Computed properties of Au6AgIn2 (P42/mnm)

The starting structure is a calculated one from the Alexandria database (agm005644325).

Structure relaxed by PBEsol in a DFT program. Also run on that structure: the hybrid HSE06. Relaxed separately: the machine-learned potential PET-OMAD-S and r2SCAN.

Computing times, on virtual CPUs of a shared AMD EPYC server
Method | k-points | One run
PBEsol | 4×4×8 | 1.7 min on 1 CPU
r2SCAN | 4×4×8 | 45 s on 2 CPUs
HSE06 | 4×4×8 | 65 s on 16 CPUs
PET-OMAD-S | n/a | under 1 s on 1 CPU
One run is the wall time to compute the 18-atom cell from scratch, at fixed geometry with those k-points, plus any analysis of its bands, orbitals and charges, which differs between methods.

PBEsol: This metal's shear constants change too much with the k-mesh or smearing to give. HSE06 tends to make a metal's bands too wide and its moments too large, so a GGA is often nearer to measurement. The density of states is a broadened average over interpolated bands, and can be 20% or more from the value at the Fermi level itself.

Property | PBEsol | HSE06 | PET-OMAD-S | r2SCAN
Formation energy (eV/atom) | −0.130 | n/a | −0.116 | −0.132
Volume per atom (Å³) | 17.73 | n/a | 17.72 | 18.23
Bulk modulus (GPa) | 138 | n/a | 124 | 124
Density of states within 0.4 eV of E_F (states/eV per atom) | 0.26 | 0.21 | n/a | 0.26
Highest phonon at Γ (cm⁻¹) | 148 | n/a | 146 | 140

It has no band gap in PBEsol. It has none in HSE06 either.

At 0 K, PBEsol finds no imaginary vibration at the zone centre.

The crystal is tetragonal (P42/mnm). Its primitive cell in extended XYZ format, in Å:
18
Lattice="8.8768 0 0 0 8.8768 0 0 0 4.0511" pbc="T T T"
Ag 0 0 0
Ag 4.438 4.438 2.026
In 2.928 5.948 0
In 5.948 2.928 0
In 7.367 7.367 2.026
In 1.51 1.51 2.026
Au 2.997 2.997 0
Au 5.88 5.88 0
Au 1.442 7.435 2.026
Au 7.435 1.442 2.026
Au 0.041 5.923 0
Au 8.836 2.953 0
Au 7.392 4.48 2.026
Au 1.485 4.397 2.026
Au 4.48 7.392 2.026
Au 4.397 1.485 2.026
Au 2.953 8.836 0
Au 5.923 0.041 0